Relaxed structures: MgZnO2

The amount of N in MgZnO2 was varied, by putting it in place of one O atom (site 6 of 8) in cells of 32 and 16 atoms. In each cell the atoms and the lattice relaxed.

MgZnO2 (Pm), relaxed in PBE (VASP):
{"group": "Pm", "cell": {"a": 5.693, "b": 3.301, "c": 10.456, "beta": 90.0}, "sites": [["Mg", "1a", 0.1674, 0, 0.7522], ["Mg", "1b", 0.3312, 0.5, 0.5004], ["Mg", "1b", 0.3316, 0.5, 0.0004], ["Mg", "1b", 0.6665, 0.5, 0.7529], ["O", "1a", 0.17, 0, 0.056], ["O", "1a", 0.1714, 0, 0.5611], ["O", "1a", 0.833, 0, 0.31], ["O", "1a", 0.8332, 0, 0.8066], ["O", "1b", 0.3324, 0.5, 0.3094], ["O", "1b", 0.3328, 0.5, 0.8094], ["O", "1b", 0.6628, 0.5, 0.5617], ["O", "1b", 0.6645, 0.5, 0.057], ["Zn", "1a", 0.166, 0, 0.2486], ["Zn", "1a", 0.8348, 0, 0.9992], ["Zn", "1a", 0.835, 0, 0.5039], ["Zn", "1b", 0.6674, 0.5, 0.2499]]}

N substituting for O (site 6 of 8) in MgZnO2 (Pm), 6.25% N, spin-polarized, relaxed in PBE (VASP):
32
Lattice="-5.6848 3.3246 -0.0407 5.6848 3.3246 0.0407 -0.0748 -3.3246 -10.4622" pbc="T T T"
Mg 1.771 -1.653 -10.442
Zn -1.126 0 -10.447
Mg 1.771 1.653 -10.442
N -0.961 0 -8.49
O -3.819 1.671 -8.483
O -0.959 3.325 -8.469
O 1.866 1.654 -8.442
Mg 3.77 1.611 -7.864
Mg -1.914 1.713 -7.905
Mg 0.934 3.325 -7.864
Mg 0.958 0 -7.793
O -1.937 1.664 -5.895
O 3.748 1.66 -5.854
O 0.953 3.325 -5.86
O 0.98 0 -5.81
Zn -0.959 0 -5.304
Zn -0.966 3.325 -5.28
Mg -3.827 1.65 -5.247
Mg 1.858 1.674 -5.207
O -0.974 0 -3.272
O -3.84 1.648 -3.251
O -0.997 3.325 -3.256
O 1.844 1.676 -3.21
Zn 0.918 0 -2.595
Zn -1.924 1.65 -2.647
Zn 3.761 1.675 -2.606
Zn 0.889 3.325 -2.579
O -1.949 1.639 -0.644
O -4.726 3.325 -0.618
O 0.889 3.325 -0.554
O -1.949 5.01 -0.644
Zn 4.723 3.325 0.023

N substituting for O (site 6 of 8) in MgZnO2 (Pm), 12.5% N, spin-polarized, relaxed in PBE (VASP):
16
Lattice="0 -3.2867 0 -5.725 0 0.0479 0.0878 0 -10.5843" pbc="T T T"
Zn -0.79 0 -10.548
N -0.943 0 -8.603
O -3.771 -1.643 -8.549
Mg -4.694 0 -7.926
Mg -1.927 -1.643 -7.85
O -1.928 -1.643 -5.871
O -4.724 0 -5.916
Zn -0.907 0 -5.31
Mg -3.817 -1.643 -5.236
O -0.907 0 -3.289
O -3.786 -1.643 -3.25
Zn -1.866 -1.643 -2.642
Zn -4.736 0 -2.584
O -1.874 -1.643 -0.638
O -4.703 0 -0.587
Mg -3.769 -1.643 0.021
